Relaxed structures: Ta2AgCu3

The amount of W in Ta2AgCu3 was varied, by putting it in place of one Ta atom (next to 3 Ag, 3 Cu and 6 Ta) in cells of 24 and 12 atoms. In each cell the atoms and the lattice relaxed.

W substituting for Ta (next to 3 Ag, 3 Cu and 6 Ta) in Ta2AgCu3 (P3m1), 12.5% W, relaxed in r2SCAN (VASP):
{"group": "P3m1", "cell": {"a": 5.537, "c": 13.506}, "sites": [["Ag", "1c", "2/3", "1/3", 0.3999], ["Ag", "3d", 0.1663, 0.3327, 0.4014], ["Cu", "1a", 0, 0, 0.2366], ["Cu", "1c", "2/3", "1/3", 0.0928], ["Cu", "1c", "2/3", "1/3", 0.757], ["Cu", "3d", 0.0006, 0.5003, 0.2371], ["Cu", "3d", 0.1632, 0.3263, 0.7552], ["Cu", "3d", 0.1672, 0.3344, 0.0929], ["Ta", "1a", 0, 0, 0.9275], ["Ta", "3d", 0.0001, 0.5001, 0.9258], ["Ta", "3d", 0.5003, 0.0006, 0.5875], ["W", "1a", 0, 0, 0.5864]]}

W substituting for Ta (next to 3 Ag, 3 Cu and 6 Ta) in Ta2AgCu3 (P3m1), 12.5% W, relaxed in PBEsol (VASP):
{"group": "P3m1", "cell": {"a": 5.506, "c": 13.379}, "sites": [["Ag", "1c", "2/3", "1/3", 0.4007], ["Ag", "3d", 0.1663, 0.3327, 0.4021], ["Cu", "1a", 0, 0, 0.2376], ["Cu", "1c", "2/3", "1/3", 0.0926], ["Cu", "1c", "2/3", "1/3", 0.7564], ["Cu", "3d", 0.0006, 0.5003, 0.2382], ["Cu", "3d", 0.1634, 0.3268, 0.7548], ["Cu", "3d", 0.1673, 0.3346, 0.0928], ["Ta", "1a", 0, 0, 0.9271], ["Ta", "3d", 0.0001, 0.5, 0.9254], ["Ta", "3d", 0.5002, 0.0005, 0.5868], ["W", "1a", 0, 0, 0.5859]]}

W substituting for Ta (next to 3 Ag, 3 Cu and 6 Ta) in Ta2AgCu3 (P3m1), 25% W, relaxed in r2SCAN (VASP):
12
Lattice="1.3787 -2.388 0 -2.7574 0 0 0 0 -27.0307" pbc="T T T"
Ta 0 -1.592 -26.061
Cu 0 0 -23.752
Ta 0 -1.592 -21.451
Ag 0 0 -18.916
Cu 0 -1.592 -16.689
Cu 0 0 -14.732
Ta 0 -1.592 -12.472
Cu 0 0 -10.159
W 0 -1.592 -7.946
Ag 0 0 -5.466
Cu 0 -1.592 -3.248
Cu 0 0 -1.291

W substituting for Ta (next to 3 Ag, 3 Cu and 6 Ta) in Ta2AgCu3 (P3m1), 25% W, relaxed in PBEsol (VASP):
12
Lattice="1.3714 -2.3754 0 -2.7429 0 0 0 0 -26.7559" pbc="T T T"
Ta 0 -1.584 -25.792
Cu 0 0 -23.503
Ta 0 -1.584 -21.222
Ag 0 0 -18.731
Cu 0 -1.584 -16.532
Cu 0 0 -14.582
Ta 0 -1.584 -12.343
Cu 0 0 -10.052
W 0 -1.584 -7.854
Ag 0 0 -5.42
Cu 0 -1.584 -3.23
Cu 0 0 -1.275
